Relaxed structures: FeNi6Ge

One point defect at a time was put into FeNi6Ge: Ge-on-Ni antisite (next to 4 Ge and 8 Ni); Ni vacancy (next to 2 Fe, 2 Ge and 8 Ni); Ni-on-Ge antisite. The perfect cell has 32 atoms. Its lattice was held, and the atoms relaxed.

A neutral Ge-on-Ni antisite (next to 4 Ge and 8 Ni) in FeNi6Ge (P4/mmm), 32-atom cell, spin-polarized, relaxed in PBEsol:
{"group": "I4/mmm", "cell": {"a": 7.027, "c": 13.995}, "sites": [["Fe", "8f", 0.25, 0.25, 0.25], ["Ge", "2a", 0, 0, 0], ["Ge", "8h", 0.2361, 0.2361, 0.5], ["Ni", "2b", 0, 0, 0.5], ["Ni", "4c", 0, 0.5, 0], ["Ni", "4d", 0, 0.5, 0.25], ["Ni", "4e", 0, 0, 0.2481], ["Ni", "16n", 0, 0.2502, 0.371], ["Ni", "16n", 0, 0.2503, 0.1238]]}

A neutral Ge-on-Ni antisite (next to 4 Ge and 8 Ni) in FeNi6Ge (P4/mmm), 32-atom cell, spin-polarized, relaxed in r2SCAN:
{"group": "I4/mmm", "cell": {"a": 7.063, "c": 14.083}, "sites": [["Fe", "8f", 0.25, 0.25, 0.25], ["Ge", "2a", 0, 0, 0], ["Ge", "8h", 0.2366, 0.2366, 0.5], ["Ni", "2b", 0, 0, 0.5], ["Ni", "4c", 0, 0.5, 0], ["Ni", "4d", 0, 0.5, 0.25], ["Ni", "4e", 0, 0, 0.2484], ["Ni", "16n", 0, 0.2504, 0.3715], ["Ni", "16n", 0, 0.2504, 0.1238]]}

A neutral Ni vacancy (next to 2 Fe, 2 Ge and 8 Ni) in FeNi6Ge (P4/mmm), 32-atom cell, spin-polarized, relaxed in PBEsol:
{"group": "Imm2", "cell": {"a": 7.027, "b": 7.027, "c": 13.995}, "sites": [["Fe", "4d", 0, 0.2502, 0.4999], ["Fe", "4d", 0, 0.2561, 0.9974], ["Ge", "4d", 0, 0.2486, 0.2496], ["Ge", "4d", 0, 0.2553, 0.7535], ["Ni", "2a", 0, 0, 0.1202], ["Ni", "2a", 0, 0, 0.3772], ["Ni", "2a", 0, 0, 0.6247], ["Ni", "2a", 0, 0, 0.8771], ["Ni", "2b", 0, 0.5, 0.1223], ["Ni", "2b", 0, 0.5, 0.377], ["Ni", "2b", 0, 0.5, 0.6234], ["Ni", "4c", 0.248, 0.5, 0.7506], ["Ni", "4c", 0.2495, 0.5, 0.2504], ["Ni", "4c", 0.2496, 0.5, 0.9997], ["Ni", "4c", 0.2497, 0, 0.9996], ["Ni", "8e", 0.2482, 0.2519, 0.8769], ["Ni", "8e", 0.2499, 0.2497, 0.623]]}

A neutral Ni vacancy (next to 2 Fe, 2 Ge and 8 Ni) in FeNi6Ge (P4/mmm), 32-atom cell, spin-polarized, relaxed in r2SCAN:
{"group": "Imm2", "cell": {"a": 7.063, "b": 7.063, "c": 14.083}, "sites": [["Fe", "4d", 0, 0.2511, 0.5002], ["Fe", "4d", 0, 0.2575, 0.9966], ["Ge", "4d", 0, 0.2483, 0.2493], ["Ge", "4d", 0, 0.2558, 0.7538], ["Ni", "2a", 0, 0, 0.1204], ["Ni", "2a", 0, 0, 0.3773], ["Ni", "2a", 0, 0, 0.6258], ["Ni", "2a", 0, 0, 0.8765], ["Ni", "2b", 0, 0.5, 0.1221], ["Ni", "2b", 0, 0.5, 0.3767], ["Ni", "2b", 0, 0.5, 0.6244], ["Ni", "4c", 0.2483, 0, 0.5], ["Ni", "4c", 0.2487, 0.5, 0.7505], ["Ni", "4c", 0.2488, 0.5, 0.2503], ["Ni", "4c", 0.2491, 0, 0.9997], ["Ni", "8e", 0.2495, 0.2513, 0.8764], ["Ni", "8e", 0.2498, 0.25, 0.1232]]}

A neutral Ni-on-Ge antisite in FeNi6Ge (P4/mmm), 32-atom cell, spin-polarized, relaxed in PBEsol:
{"group": "I4/mmm", "cell": {"a": 7.027, "c": 13.995}, "sites": [["Fe", "4d", 0, 0.5, 0.25], ["Fe", "4e", 0, 0, 0.2509], ["Ge", "2a", 0, 0, 0], ["Ge", "4c", 0, 0.5, 0], ["Ni", "2b", 0, 0, 0.5], ["Ni", "8f", 0.25, 0.25, 0.25], ["Ni", "8h", 0.2473, 0.2473, 0.5], ["Ni", "16n", 0, 0.2486, 0.3731], ["Ni", "16n", 0, 0.25, 0.1267]]}

A neutral Ni-on-Ge antisite in FeNi6Ge (P4/mmm), 32-atom cell, spin-polarized, relaxed in r2SCAN:
{"group": "I4/mmm", "cell": {"a": 7.063, "c": 14.083}, "sites": [["Fe", "4d", 0, 0.5, 0.25], ["Fe", "4e", 0, 0, 0.251], ["Ge", "2a", 0, 0, 0], ["Ge", "4c", 0, 0.5, 0], ["Ni", "2b", 0, 0, 0.5], ["Ni", "8f", 0.25, 0.25, 0.25], ["Ni", "8h", 0.2478, 0.2478, 0.5], ["Ni", "16n", 0, 0.2484, 0.3738], ["Ni", "16n", 0, 0.2499, 0.1265]]}
